Relaxed structures: Y4Au3Al

In Y4Au3Al, one Au atom in 12 (site 1 of 3) was replaced by Cu or In. All runs used one cell of 32 atoms, in which the atoms and the lattice relaxed.

Y4Au3Al (Pmm2), relaxed in r2SCAN:
{"group": "Pmm2", "cell": {"a": 3.775, "b": 4.57, "c": 11.172}, "sites": [["Al", "1d", 0.5, 0.5, 0.926], ["Au", "1a", 0, 0, 0.2675], ["Au", "1b", 0, 0.5, 0.4388], ["Au", "1c", 0.5, 0, 0.777], ["Y", "1a", 0, 0, 0.9987], ["Y", "1b", 0, 0.5, 0.7052], ["Y", "1c", 0.5, 0, 0.4923], ["Y", "1d", 0.5, 0.5, 0.2165]]}

Y4Au3Al (Pmm2), relaxed in PBEsol:
{"group": "Pmm2", "cell": {"a": 3.695, "b": 4.561, "c": 11.059}, "sites": [["Al", "1d", 0.5, 0.5, 0.926], ["Au", "1a", 0, 0, 0.2693], ["Au", "1b", 0, 0.5, 0.4372], ["Au", "1c", 0.5, 0, 0.7769], ["Y", "1a", 0, 0, 0.0006], ["Y", "1b", 0, 0.5, 0.7036], ["Y", "1c", 0.5, 0, 0.493], ["Y", "1d", 0.5, 0.5, 0.2153]]}

Y4Au3Al (Pmm2), relaxed in HISS:
{"group": "Pmm2", "cell": {"a": 3.739, "b": 4.636, "c": 11.188}, "sites": [["Al", "1d", 0.5, 0.5, 0.925], ["Au", "1a", 0, 0, 0.2703], ["Au", "1b", 0, 0.5, 0.4356], ["Au", "1c", 0.5, 0, 0.7802], ["Y", "1a", 0, 0, 0.9998], ["Y", "1b", 0, 0.5, 0.7029], ["Y", "1c", 0.5, 0, 0.4915], ["Y", "1d", 0.5, 0.5, 0.2167]]}

Y4Au3Al (Pmm2), relaxed in HSE06:
{"group": "Pmm2", "cell": {"a": 3.737, "b": 4.635, "c": 11.174}, "sites": [["Al", "1c", 0.5, 0, 0.926], ["Au", "1a", 0, 0, 0.4363], ["Au", "1b", 0, 0.5, 0.2697], ["Au", "1d", 0.5, 0.5, 0.7789], ["Y", "1a", 0, 0, 0.7033], ["Y", "1b", 0, 0.5, 0.9995], ["Y", "1c", 0.5, 0, 0.2168], ["Y", "1d", 0.5, 0.5, 0.4915]]}

Cu substituting for Au (site 1 of 3) in Y4Au3Al (Pmm2), 1 in 12, relaxed in r2SCAN:
{"group": "Fmm2", "cell": {"a": 9.141, "b": 15.09, "c": 22.23}, "sites": [["Al", "16e", 0.2492, 0.123, 0.5369], ["Au", "4a", 0, 0, 0.8655], ["Au", "8b", 0.25, 0.25, 0.2804], ["Au", "8c", 0, 0.1232, 0.6118], ["Au", "8c", 0, 0.1235, 0.1115], ["Au", "8c", 0, 0.2492, 0.8667], ["Au", "8d", 0.2432, 0, 0.2837], ["Cu", "4a", 0, 0, 0.3606], ["Y", "4a", 0, 0, 0.4976], ["Y", "4a", 0, 0, 0.999], ["Y", "8b", 0.25, 0.25, 0.1467], ["Y", "8c", 0, 0.1245, 0.7547], ["Y", "8c", 0, 0.1258, 0.254], ["Y", "8c", 0, 0.2499, 0.0016], ["Y", "8d", 0.2499, 0, 0.1488], ["Y", "16e", 0.2466, 0.1248, 0.3915]]}

Cu substituting for Au (site 1 of 3) in Y4Au3Al (Pmm2), 1 in 12, relaxed in PBEsol:
{"group": "Fmm2", "cell": {"a": 9.106, "b": 14.771, "c": 22.034}, "sites": [["Al", "16e", 0.2488, 0.1222, 0.537], ["Au", "4a", 0, 0, 0.8646], ["Au", "8b", 0.25, 0.25, 0.2811], ["Au", "8c", 0, 0.123, 0.6118], ["Au", "8c", 0, 0.1234, 0.1115], ["Au", "8c", 0, 0.2485, 0.8659], ["Au", "8d", 0.2436, 0, 0.2844], ["Cu", "4a", 0, 0, 0.36], ["Y", "4a", 0, 0, 0.496], ["Y", "4a", 0, 0, 0.9978], ["Y", "8b", 0.25, 0.25, 0.1474], ["Y", "8c", 0, 0.1246, 0.754], ["Y", "8c", 0, 0.1258, 0.2537], ["Y", "8c", 0, 0.2497, 0.0008], ["Y", "8d", 0.2497, 0, 0.1498], ["Y", "16e", 0.246, 0.1249, 0.3922]]}

Cu substituting for Au (site 1 of 3) in Y4Au3Al (Pmm2), 1 in 12, relaxed in HISS:
{"group": "Fmm2", "cell": {"a": 9.28, "b": 14.977, "c": 22.234}, "sites": [["Al", "16e", 0.2497, 0.1221, 0.5372], ["Au", "4a", 0, 0, 0.8637], ["Au", "8b", 0.25, 0.25, 0.2816], ["Au", "8c", 0, 0.1224, 0.6105], ["Au", "8c", 0, 0.1226, 0.1101], ["Au", "8c", 0, 0.2497, 0.3655], ["Au", "8d", 0.244, 0, 0.2856], ["Cu", "4a", 0, 0, 0.3589], ["Y", "4a", 0, 0, 0.4977], ["Y", "4a", 0, 0, 0.998], ["Y", "8b", 0.25, 0.25, 0.1473], ["Y", "8c", 0, 0.1257, 0.7549], ["Y", "8c", 0, 0.1262, 0.2543], ["Y", "8c", 0, 0.2495, 0.5017], ["Y", "8d", 0.2499, 0, 0.1504], ["Y", "16e", 0.2491, 0.1264, 0.3914]]}

Cu substituting for Au (site 1 of 3) in Y4Au3Al (Pmm2), 1 in 12, relaxed in HSE06:
{"group": "Fmm2", "cell": {"a": 9.269, "b": 14.963, "c": 22.232}, "sites": [["Al", "16e", 0.2496, 0.1224, 0.5368], ["Au", "4a", 0, 0, 0.8642], ["Au", "8b", 0.25, 0.25, 0.2813], ["Au", "8c", 0, 0.1227, 0.6109], ["Au", "8c", 0, 0.123, 0.1106], ["Au", "8c", 0, 0.2499, 0.3657], ["Au", "8d", 0.2438, 0, 0.2851], ["Cu", "4a", 0, 0, 0.3596], ["Y", "4a", 0, 0, 0.4979], ["Y", "4a", 0, 0, 0.9983], ["Y", "8b", 0.25, 0.25, 0.1473], ["Y", "8c", 0, 0.1254, 0.7549], ["Y", "8c", 0, 0.1261, 0.2542], ["Y", "8c", 0, 0.2496, 0.5016], ["Y", "8d", 0.2498, 0, 0.15], ["Y", "16e", 0.2487, 0.1261, 0.3914]]}

In substituting for Au (site 1 of 3) in Y4Au3Al (Pmm2), 1 in 12, relaxed in r2SCAN:
{"group": "Fmm2", "cell": {"a": 9.143, "b": 15.186, "c": 22.421}, "sites": [["Al", "16e", 0.2476, 0.1259, 0.037], ["Au", "4a", 0, 0, 0.8659], ["Au", "8b", 0.25, 0.25, 0.2797], ["Au", "8c", 0, 0.1252, 0.6123], ["Au", "8c", 0, 0.1257, 0.1114], ["Au", "8c", 0, 0.2417, 0.3651], ["Au", "8d", 0.2469, 0, 0.2814], ["In", "4a", 0, 0, 0.367], ["Y", "4a", 0, 0, 0.0016], ["Y", "4a", 0, 0, 0.5064], ["Y", "8b", 0.25, 0.25, 0.1468], ["Y", "8c", 0, 0.1247, 0.7539], ["Y", "8c", 0, 0.1272, 0.2502], ["Y", "8c", 0, 0.2479, 0.5003], ["Y", "8d", 0.2497, 0, 0.1475], ["Y", "16e", 0.2365, 0.1289, 0.8925]]}

In substituting for Au (site 1 of 3) in Y4Au3Al (Pmm2), 1 in 12, relaxed in PBEsol:
{"group": "Fmm2", "cell": {"a": 9.118, "b": 14.854, "c": 22.22}, "sites": [["Al", "16e", 0.247, 0.1261, 0.0369], ["Au", "4a", 0, 0, 0.8647], ["Au", "8b", 0.25, 0.25, 0.2806], ["Au", "8c", 0, 0.1256, 0.1112], ["Au", "8c", 0, 0.126, 0.6122], ["Au", "8c", 0, 0.2403, 0.3643], ["Au", "8d", 0.2468, 0, 0.2822], ["In", "4a", 0, 0, 0.3671], ["Y", "4a", 0, 0, 0.0003], ["Y", "4a", 0, 0, 0.5061], ["Y", "8b", 0.25, 0.25, 0.1477], ["Y", "8c", 0, 0.1253, 0.7538], ["Y", "8c", 0, 0.1267, 0.2495], ["Y", "8c", 0, 0.2474, 0.4991], ["Y", "8d", 0.2494, 0, 0.6482], ["Y", "16e", 0.2358, 0.1287, 0.8932]]}

In substituting for Au (site 1 of 3) in Y4Au3Al (Pmm2), 1 in 12, relaxed in HISS:
{"group": "Fmm2", "cell": {"a": 9.216, "b": 15.104, "c": 22.508}, "sites": [["Al", "16e", 0.2482, 0.1259, 0.0377], ["Au", "4a", 0, 0, 0.865], ["Au", "8b", 0.25, 0.25, 0.2811], ["Au", "8c", 0, 0.1249, 0.6107], ["Au", "8c", 0, 0.1256, 0.1098], ["Au", "8c", 0, 0.2419, 0.3641], ["Au", "8d", 0.2469, 0, 0.2829], ["In", "4a", 0, 0, 0.3654], ["Y", "4a", 0, 0, 0.0015], ["Y", "4a", 0, 0, 0.5049], ["Y", "8b", 0.25, 0.25, 0.1477], ["Y", "8c", 0, 0.1248, 0.7542], ["Y", "8c", 0, 0.1275, 0.2498], ["Y", "8c", 0, 0.2482, 0.5002], ["Y", "8d", 0.2497, 0, 0.6484], ["Y", "16e", 0.2373, 0.1287, 0.8927]]}

In substituting for Au (site 1 of 3) in Y4Au3Al (Pmm2), 1 in 12, relaxed in HSE06:
{"group": "Fmm2", "cell": {"a": 9.215, "b": 15.09, "c": 22.49}, "sites": [["Al", "16e", 0.248, 0.1261, 0.0372], ["Au", "4a", 0, 0, 0.8652], ["Au", "8b", 0.25, 0.25, 0.2808], ["Au", "8c", 0, 0.1251, 0.6112], ["Au", "8c", 0, 0.1257, 0.1104], ["Au", "8c", 0, 0.2415, 0.3643], ["Au", "8d", 0.247, 0, 0.2825], ["In", "4a", 0, 0, 0.3661], ["Y", "4a", 0, 0, 0.0017], ["Y", "4a", 0, 0, 0.5055], ["Y", "8b", 0.25, 0.25, 0.1476], ["Y", "8c", 0, 0.125, 0.7542], ["Y", "8c", 0, 0.1274, 0.2499], ["Y", "8c", 0, 0.248, 0.5], ["Y", "8d", 0.2498, 0, 0.6482], ["Y", "16e", 0.2368, 0.1289, 0.8927]]}
